Sc4Ag2LiAl (R-3m)

Sc4Ag2LiAl was derived from Sc4Ag2ZnAl (R-3m) by replacing Zn by Li.

The geometry is from r2SCAN (our DFT code, 500 eV cutoff) under symmetry constraints. Single-point runs followed with RPA@r2SCAN (VASP). Values from the hybrid HSE06 (our DFT code) and PBEsol (our DFT code) follow a separate relaxation.

Computing times, on virtual CPUs of a shared AMD EPYC server
Method | k-points | One run
r2SCAN (our DFT code) | 9×9×9 | 64 s on 1 CPU
PBEsol (our DFT code) | 9×9×9 | 44 s on 1 CPU
MS-PBEl (VASP) | 9×9×9 | not given
r2SCAN+SOC (our DFT code) | 9×9×9 | 84 s on 2 CPUs
HSE06 (our DFT code) | 7×7×7 | 30 s on 8 CPUs
RPA@r2SCAN (VASP) | n/a | not given
One run is the wall time to compute the 8-atom cell from scratch, at fixed geometry with those k-points, plus any analysis of its bands, orbitals and charges, which differs between methods. The RPA's time for a cell covers about twenty starts of its program, on the primitive cell and several k-meshes, which count as one run.

The RPA's numerical error is about 5 meV per atom in a crystal with a clear gap and 15 in one without, or at times three times that, so it doesn't resolve smaller differences. HSE06 tends to make a metal's bands too wide and its moments too large, so a GGA is often nearer to measurement. The density of states is a broadened average over interpolated bands, and can be 20% or more from the value at the Fermi level itself.

The crystal is trigonal (R-3m). Its primitive cell in fractional coordinates:
a, b, c = 4.831, 4.831, 8.413 Å; α, β, γ = 90°, 106.68°, 120°
Al 0 0.5 0.5
Sc 0.2535 0.1267 0.3802
Sc 0.7465 0.8733 0.6198
Sc 0.7534 0.3767 0.1301
Sc 0.2466 0.6233 0.8699
Li 0 0 0
Ag 0.5043 0.2521 0.7564
Ag 0.4957 0.7479 0.2436

Formation energy (eV/atom): r2SCAN gives −0.232, HSE06 gives −0.242, PBEsol gives −0.227, RPA@r2SCAN gives −0.197
Volume per atom (Å³): r2SCAN gives 20.05, HSE06 gives 20.19, PBEsol gives 19.48
Bulk modulus (GPa): r2SCAN gives 71, HSE06 gives 71, PBEsol gives 73
Density of states at E_F (states/eV per atom): r2SCAN gives 0.86, HSE06 gives 0.64, PBEsol gives 1.08
Shear modulus (GPa): r2SCAN gives 34, HSE06 gives 39, PBEsol gives 32
Debye temperature from elasticity (K): r2SCAN gives 337, HSE06 gives 360, PBEsol gives 329

It has no band gap in r2SCAN, and the states at the Fermi level are mainly Sc d. It has none in HSE06 either.

At 0 K, PBEsol finds no imaginary vibration at the zone centre.